Tetragonal PtZn3Se3Te from first principles

This crystal was built from SnGe3Se3Te (P4/mmm; itself made from GeSe by substitution) by replacing Sn by Pt, then replacing Ge by Pb, then replacing Pb by Zn.

Method
Structure relaxed by r2SCAN in the program VASP. Also run on that structure: PW91 (Quantum ESPRESSO). Relaxed separately: PBEsol (GPAW) and the machine-learned potential PET-OMat-S.

Computing times, on virtual CPUs of a shared server
Method | k-points | One run
r2SCAN (VASP) | 6×6×6 | not given
r2SCAN (GPAW) | 6×6×6 | 2 min on 6 CPUs
PBEsol (GPAW) | 6×6×6 | 2.2 min on 2 CPUs
MS2 (GPAW) | 6×6×6 | 5.8 min on 2 CPUs
PET-OMat-S | n/a | under 1 s on 1 CPU
One run is the wall time to compute the 8-atom cell from scratch, at fixed geometry with those k-points, plus any analysis of its bands, orbitals and charges, which differs between methods.

A machine-learned potential finds that this structure, once disturbed, distorts and gains at least 96 meV per atom. The density of states is a broadened average over interpolated bands, and can be 20% or more from the value at the Fermi level itself. The orbitals' densities at the program's own Fermi level add up to more than the r2SCAN density of states. Two such values in three are over 10% too low, and some by half.

Structure
Tetragonal, P4/mmm (No. 123), with a = 5.392 Å, c = 5.393 Å
Zn 1a (0, 0, 0), 2e (0, 1/2, 1/2)
Se 1b (0, 0, 1/2), 2f (0, 1/2, 0)
Pt 1c (1/2, 1/2, 0)
Te 1d (1/2, 1/2, 1/2)

Properties
Property | Method and value
Formation energy (eV/atom) | r2SCAN gives −0.357, PBEsol gives −0.286, PET-OMat-S gives −0.278
Volume per atom (Å³) | r2SCAN gives 19.60, PBEsol gives 19.05, PET-OMat-S gives 20.12
Bulk modulus (GPa) | PET-OMat-S gives 75
Density of states at E_F (states/eV per atom) | r2SCAN gives 0.21, PBEsol gives 0.27, PW91 gives 0.27

It has no band gap in r2SCAN, and the states at the Fermi level are mainly Pt d and Se p.

Stability
At 0 K, PBEsol finds no imaginary vibration at the zone centre, though PET-OMat-S finds it unstable, with imaginary vibration at the zone centre (down to 44i cm⁻¹).